Triclinic Ca2Ga2Al2Se3S5 from first principles

This crystal was built from CaGaAlS4 (Cmcm) by replacing 37.5% of the S by Se in an ordered pattern.

Our DFT code relaxed the cell in r2SCAN, with our DFT code's soft PAW datasets, plane waves to 500 eV, Gaussian smearing of 0.02 eV. A copy was also relaxed with the hybrid HSE06 (our DFT code) and PBEsol (our DFT code).

Computing times, on virtual CPUs of a shared AMD EPYC server
Method | k-points | One run
r2SCAN (our DFT code) | 4×4×4 | 3.1 min on 1 CPU
PBEsol (our DFT code) | 4×4×4 | 1.8 min on 1 CPU
r2SCAN+rVV10 (our DFT code) | 4×4×4 | 89 s on 2 CPUs
DD-r2SCANH (VASP) | 2×2×2 | not given
HSE06 (our DFT code) | 3×3×3 | 1.9 min on 2 CPUs
One run is the wall time to compute the 14-atom cell from scratch, at fixed geometry with those k-points, plus any analysis of its bands, orbitals and charges, which differs between methods. One run of DD-r2SCANH (VASP) leaves out the run for its permittivity. Semilocal runs correct the energies, forces and stresses of HSE06 (our DFT code) for a coarse k-mesh, and a single run's time leaves them out.

The formation energy's elemental references include the S8 molecule. The HSE06 k-mesh is coarse, which can put its gap about 0.05 eV off. A review of the runs doubts the band gap and volume per atom from PBEsol (our DFT code), as this method may have relaxed the cell to another structure than the given one.

The crystal is triclinic, P1 (No. 1), with a = 6.930 Å, b = 6.932 Å, c = 7.623 Å, α = 89.4°, β = 89.4°, γ = 66.8°. Its sites are Al (0.371, 0.361, 0.760), (0.630, 0.645, 0.251); Se (0.748, 0.767, 0.994), (0.234, 0.251, 0.512), (0.729, 0.272, 0.250); S (0.244, 0.261, 0.002), (0.739, 0.755, 0.492), (0.284, 0.715, 0.750), (0.277, 0.723, 1/4), (0.725, 0.274, 0.750); Ca (0.998, 0.978, 0.505), (0.023, 0.002, 0.995); Ga (0.644, 0.632, 0.741), (0.353, 0.364, 0.250).

At 0 K, r2SCAN finds no imaginary vibration at the zone centre, though PBEsol finds a vibration that is very soft or unstable.

Property | Method and value
Band gap (eV) | r2SCAN gives 1.67, HSE06 gives 2.33, PBEsol gives 1.33
Formation energy (eV/atom) | r2SCAN gives −1.366, HSE06 gives −1.302, PBEsol gives −1.157
Volume per atom (Å³) | r2SCAN gives 24.04, HSE06 gives 24.17, PBEsol gives 23.42
Mean static permittivity | r2SCAN gives 9.3

In r2SCAN the gap is indirect; the valence edge is mainly Se p and S p. The hybrid DD-r2SCANH in the program VASP disagrees on the band gap, giving 2.97 eV.